Computed properties of Hf2TiS2Se4 (P3m1)

The starting structure is that of HfSe2 (P-3m1), with 1/3 of the Hf replaced by Ti and 1/3 of the Se replaced by S in one ordered arrangement.

r2SCAN+D3(BJ): meta-GGA DFT (our DFT code), gave the structure
HSE06+D3(BJ): hybrid DFT (VASP), at the r2SCAN+D3(BJ) geometry
rVV10: plane-wave DFT (our DFT code), relaxed for itself
MGGAC: meta-GGA DFT (VASP), at the r2SCAN+D3(BJ) geometry

Computing times, on virtual CPUs of a shared AMD EPYC server
Method | k-points | One run
r2SCAN+D3(BJ) (our DFT code) | 11×11×2 | 1.7 min on 1 CPU
r2SCAN+D3(BJ) (VASP) | 11×11×2 | not given
rVV10 (our DFT code) | 11×11×2 | 62 s on 1 CPU
MGGAC (VASP) | 11×11×2 | not given
r2SCAN+rVV10 (VASP) | 11×11×2 | not given
HSE06+D3(BJ) (VASP) | 10×10×2 | not given
One run is the wall time to compute the 9-atom cell from scratch, at fixed geometry with those k-points, plus any analysis of its bands, orbitals and charges, which differs between methods. HSE06+D3(BJ) (VASP) takes its exact exchange from every second k-point along each axis.

The formation energy's elemental references include the S8 molecule. MGGAC is a meta-GGA whose exchange comes from a model hole and depends on the kinetic energy density alone. The density of states is a broadened average over interpolated bands, and can be 20% or more from the value at the Fermi level itself.

Trigonal, P3m1 (No. 156), with a = 3.646 Å, c = 18.128 Å
S 1c (2/3, 1/3, 0.5852), 1b (1/3, 2/3, 0.7428)
Ti 1a (0, 0, 0.3368)
Se 1c (2/3, 1/3, 0.2554), 1b (1/3, 2/3, 0.0875), 1b (1/3, 2/3, 0.4183), 1c (2/3, 1/3, 0.9108)
Hf 1a (0, 0, 0.9992), 1a (0, 0, 0.6640)

Property | Method and value
Band gap (eV) | r2SCAN+D3(BJ) gives 0.12, HSE06+D3(BJ) gives 0.59, rVV10 gives 0.00, MGGAC gives 0.39
Formation energy (eV/atom) | r2SCAN+D3(BJ) gives −1.569, rVV10 gives −1.340
Volume per atom (Å³) | r2SCAN+D3(BJ) gives 23.18, rVV10 gives 23.71
Bulk modulus (GPa) | rVV10 gives 37
Density of states at E_F (states/eV per atom) | rVV10 gives 0.14
Shear modulus (GPa) | rVV10 gives 24
Highest phonon at Γ (cm⁻¹) | r2SCAN+D3(BJ) gives 329, rVV10 gives 313

At 0 K, r2SCAN+D3(BJ) finds no imaginary vibration at the zone centre.